Relaxed structures: YBiO3

In YBiO3, every Y atom was replaced by Al, Sc, La or Gd. Each began in the structure of YBiO3, and the atoms and the lattice relaxed within its symmetry.

YBiO3 (P-3m1), unstable to distortion according to a learned potential, relaxed in r2SCAN (VASP):
{"group": "P-3m1", "cell": {"a": 3.74, "c": 11.96}, "sites": [["Bi", "2d", "1/3", "2/3", 0.133], ["O", "2c", 0, 0, 0.2627], ["O", "2d", "1/3", "2/3", 0.4289], ["O", "2d", "1/3", "2/3", 0.9339], ["Y", "2d", "1/3", "2/3", 0.6196]]}

YBiO3 (P-3m1), unstable to distortion according to a learned potential, relaxed in PBEsol (VASP):
{"group": "P-3m1", "cell": {"a": 3.722, "c": 11.877}, "sites": [["Bi", "2d", "1/3", "2/3", 0.1343], ["O", "2c", 0, 0, 0.2642], ["O", "2d", "1/3", "2/3", 0.4292], ["O", "2d", "1/3", "2/3", 0.9338], ["Y", "2d", "1/3", "2/3", 0.6193]]}

AlBiO3 (P-3m1), unstable to distortion according to a learned potential, relaxed in r2SCAN (VASP):
{"group": "P-3m1", "cell": {"a": 3.329, "c": 12.937}, "sites": [["Al", "2d", "1/3", "2/3", 0.592], ["Bi", "2d", "1/3", "2/3", 0.1736], ["O", "2c", 0, 0, 0.3084], ["O", "2d", "1/3", "2/3", 0.4399], ["O", "2d", "1/3", "2/3", 0.912]]}

AlBiO3 (P-3m1), unstable to distortion according to a learned potential, relaxed in PBEsol (VASP):
{"group": "P-3m1", "cell": {"a": 3.322, "c": 13.001}, "sites": [["Al", "2d", "1/3", "2/3", 0.5927], ["Bi", "2d", "1/3", "2/3", 0.1756], ["O", "2c", 0, 0, 0.309], ["O", "2d", "1/3", "2/3", 0.4397], ["O", "2d", "1/3", "2/3", 0.9105]]}

ScBiO3 (P-3m1), unstable to distortion according to a learned potential, relaxed in r2SCAN (VASP):
{"group": "P-3m1", "cell": {"a": 3.591, "c": 11.883}, "sites": [["Bi", "2d", "1/3", "2/3", 0.1434], ["O", "2c", 0, 0, 0.2796], ["O", "2d", "1/3", "2/3", 0.4328], ["O", "2d", "1/3", "2/3", 0.9315], ["Sc", "2d", "1/3", "2/3", 0.6089]]}

ScBiO3 (P-3m1), unstable to distortion according to a learned potential, relaxed in PBEsol (VASP):
{"group": "P-3m1", "cell": {"a": 3.575, "c": 11.799}, "sites": [["Bi", "2d", "1/3", "2/3", 0.1445], ["O", "2c", 0, 0, 0.2809], ["O", "2d", "1/3", "2/3", 0.4328], ["O", "2d", "1/3", "2/3", 0.932], ["Sc", "2d", "1/3", "2/3", 0.6085]]}

LaBiO3 (P-3m1), unstable to distortion according to a learned potential, relaxed in PBEsol (VASP):
{"group": "P-3m1", "cell": {"a": 3.883, "c": 11.911}, "sites": [["Bi", "2d", "1/3", "2/3", 0.1267], ["La", "2d", "1/3", "2/3", 0.63], ["O", "2c", 0, 0, 0.249], ["O", "2d", "1/3", "2/3", 0.427], ["O", "2d", "1/3", "2/3", 0.9332]]}

LaBiO3 (P-3m1), held on the lattice of YBiO3, relaxed in r2SCAN (VASP):
{"group": "P-3m1", "cell": {"a": 3.74, "c": 11.961}, "sites": [["Bi", "2d", "1/3", "2/3", 0.1276], ["La", "2d", "1/3", "2/3", 0.6318], ["O", "2c", 0, 0, 0.2473], ["O", "2d", "1/3", "2/3", 0.4287], ["O", "2d", "1/3", "2/3", 0.9356]]}

LaBiO3 (P-3m1), held on the lattice of YBiO3, relaxed in PBEsol (VASP):
{"group": "P-3m1", "cell": {"a": 3.722, "c": 11.877}, "sites": [["Bi", "2d", "1/3", "2/3", 0.129], ["La", "2d", "1/3", "2/3", 0.6314], ["O", "2c", 0, 0, 0.2495], ["O", "2d", "1/3", "2/3", 0.4293], ["O", "2d", "1/3", "2/3", 0.9352]]}
